Crystal record: Ga2Al3Sb3As2 (Imm2)

This crystal was modelled from Ga2Al3P3As2 (Imm2; itself made from AlP by substitution) by replacing P by Sb.

r2SCAN: meta-GGA DFT (our DFT code), gave the structure
HSE06: hybrid DFT (our DFT code), at the r2SCAN geometry
PBEsol: plane-wave DFT (our DFT code), relaxed for itself

Computing times, on virtual CPUs of a shared AMD EPYC server
Method | k-points | One run
r2SCAN (our DFT code) | 7×7×7 | 4.4 min on 2 CPUs
r2SCAN (VASP) | 7×7×7 | not given
PBEsol (our DFT code) | 7×7×7 | 3 min on 1 CPU
SCAN (VASP) | 7×7×7 | not given
TM (VASP) | 7×7×7 | not given
DD-RSH-CAM (VASP) | 4×4×4 | not given
HSE06 (our DFT code) | 7×7×7 | 4 min on 16 CPUs
One run is the wall time to compute the 10-atom cell from scratch, at fixed geometry with those k-points, plus any analysis of its bands, orbitals and charges, which differs between methods. One run of DD-RSH-CAM (VASP) leaves out the run for its permittivity.

Spin-orbit coupling is left out of the properties listed below, though the crystal holds Sb. The hardness isn't simulated, but is estimated as 0.151 times the shear modulus, by Teter's empirical rule. In tests on known covalent crystals, that was typically within 20% of the measured hardness, and at times 50% off. It leaves out the hardening of real samples by alloying, dopants and other defects.

The crystal is orthorhombic (Imm2). Its primitive cell in extended XYZ format, in Å:
10
Lattice="-4.2161 0 0 0 0 -5.963 2.108 -10.531 -2.9815" pbc="T T T"
Al 0 0 -0.094
Al -2.108 -2.115 -2.851
Al 0 -8.416 -5.832
Sb -2.108 -4.22 -4.476
Sb 0 -6.311 -7.457
Sb -2.108 0 -4.462
Ga 0 -4.069 -6.041
Ga -2.108 -6.462 -3.059
As 0 -2.047 -1.498
As -2.108 -8.484 -4.48

At 0 K, PBEsol finds no imaginary vibration at the zone centre.

Property | Method and value
Band gap (eV) | r2SCAN gives 1.10, HSE06 gives 1.35, PBEsol gives 0.64
Formation energy (eV/atom) | r2SCAN gives −0.361, PBEsol gives −0.214
Volume per atom (Å³) | r2SCAN gives 26.48, PBEsol gives 26.28
Bulk modulus (GPa) | PBEsol gives 59
Vickers hardness estimate (GPa) | PBEsol gives 5.1
Harmonic-mean electron mass (m_e) | r2SCAN gives 0.112, HSE06 gives 0.115, PBEsol gives 0.071

In r2SCAN the gap is nearly direct; the valence edge is mainly Sb p and Ga p.